Relaxed structures: VRh6Al

One point defect at a time was put into VRh6Al: Al-on-V antisite; H interstitial. The perfect cell has 32 atoms. Its lattice was held, and the atoms relaxed.

VRh6Al (P4/mmm), relaxed in r2SCAN:
{"group": "P4/mmm", "cell": {"a": 5.362, "c": 3.765}, "sites": [["Al", "1c", 0.5, 0.5, 0], ["Rh", "2f", 0, 0.5, 0], ["Rh", "4k", 0.2472, 0.2472, 0.5], ["V", "1a", 0, 0, 0]]}

VRh6Al (P4/mmm), relaxed in PBEsol:
{"group": "P4/mmm", "cell": {"a": 5.338, "c": 3.748}, "sites": [["Al", "1c", 0.5, 0.5, 0], ["Rh", "2f", 0, 0.5, 0], ["Rh", "4k", 0.2469, 0.2469, 0.5], ["V", "1a", 0, 0, 0]]}

VRh6Al (P4/mmm), relaxed in r2SCAN+SOC:
{"group": "P4/mmm", "cell": {"a": 5.361, "c": 3.767}, "sites": [["Al", "1c", 0.5, 0.5, 0], ["Rh", "2f", 0, 0.5, 0], ["Rh", "4k", 0.2474, 0.2474, 0.5], ["V", "1a", 0, 0, 0]]}

A neutral Al-on-V antisite in VRh6Al (P4/mmm), 32-atom cell, relaxed in r2SCAN:
{"group": "I4/mmm", "cell": {"a": 7.583, "c": 15.06}, "sites": [["Al", "2a", 0, 0, 0], ["Al", "4c", 0, 0.5, 0], ["Al", "4d", 0, 0.5, 0.25], ["Rh", "8f", 0.25, 0.25, 0.25], ["Rh", "8h", 0.2476, 0.2476, 0.5], ["Rh", "16n", 0, 0.247, 0.3744], ["Rh", "16n", 0, 0.2502, 0.1256], ["V", "2b", 0, 0, 0.5], ["V", "4e", 0, 0, 0.2469]]}

A neutral Al-on-V antisite in VRh6Al (P4/mmm), 32-atom cell, relaxed in PBEsol:
{"group": "I4/mmm", "cell": {"a": 7.549, "c": 14.994}, "sites": [["Al", "2a", 0, 0, 0], ["Al", "4c", 0, 0.5, 0], ["Al", "4d", 0, 0.5, 0.25], ["Rh", "8f", 0.25, 0.25, 0.25], ["Rh", "8h", 0.2476, 0.2476, 0.5], ["Rh", "16n", 0, 0.2466, 0.3745], ["Rh", "16n", 0, 0.25, 0.1258], ["V", "2b", 0, 0, 0.5], ["V", "4e", 0, 0, 0.2472]]}

A neutral Al-on-V antisite in VRh6Al (P4/mmm), 32-atom cell, relaxed in r2SCAN+SOC:
{"group": "I4/mmm", "cell": {"a": 7.582, "c": 15.068}, "sites": [["Al", "2a", 0, 0, 0], ["Al", "4c", 0, 0.5, 0], ["Al", "4d", 0, 0.5, 0.25], ["Rh", "8f", 0.25, 0.25, 0.25], ["Rh", "8h", 0.2477, 0.2477, 0.5], ["Rh", "16n", 0, 0.2472, 0.3744], ["Rh", "16n", 0, 0.2504, 0.1257], ["V", "2b", 0, 0, 0.5], ["V", "4e", 0, 0, 0.2469]]}

A neutral H interstitial in VRh6Al (P4/mmm), 32-atom cell, relaxed in r2SCAN:
{"group": "I4/mmm", "cell": {"a": 7.583, "c": 15.06}, "sites": [["Al", "8g", 0, 0.5, 0.1253], ["H", "2b", 0, 0, 0.5], ["Rh", "8i", 0, 0.2467, 0], ["Rh", "8j", 0, 0.2518, 0.5], ["Rh", "16m", 0.2494, 0.2494, 0.1252], ["Rh", "16n", 0, 0.2471, 0.2503], ["V", "4e", 0, 0, 0.1245], ["V", "4e", 0, 0, 0.3688]]}

A neutral H interstitial in VRh6Al (P4/mmm), 32-atom cell, relaxed in PBEsol:
{"group": "I4/mmm", "cell": {"a": 7.549, "c": 14.994}, "sites": [["Al", "8g", 0, 0.5, 0.1254], ["H", "2b", 0, 0, 0.5], ["Rh", "8i", 0, 0.2464, 0], ["Rh", "8j", 0, 0.2517, 0.5], ["Rh", "16m", 0.2496, 0.2496, 0.1252], ["Rh", "16n", 0, 0.2469, 0.2502], ["V", "4e", 0, 0, 0.1244], ["V", "4e", 0, 0, 0.3691]]}

A neutral H interstitial in VRh6Al (P4/mmm), 32-atom cell, relaxed in r2SCAN+SOC:
{"group": "I4/mmm", "cell": {"a": 7.582, "c": 15.068}, "sites": [["Al", "8g", 0, 0.5, 0.1253], ["H", "2b", 0, 0, 0.5], ["Rh", "8i", 0, 0.2468, 0], ["Rh", "8j", 0, 0.2519, 0.5], ["Rh", "16m", 0.2494, 0.2494, 0.1252], ["Rh", "16n", 0, 0.2472, 0.2503], ["V", "4e", 0, 0, 0.1245], ["V", "4e", 0, 0, 0.3688]]}
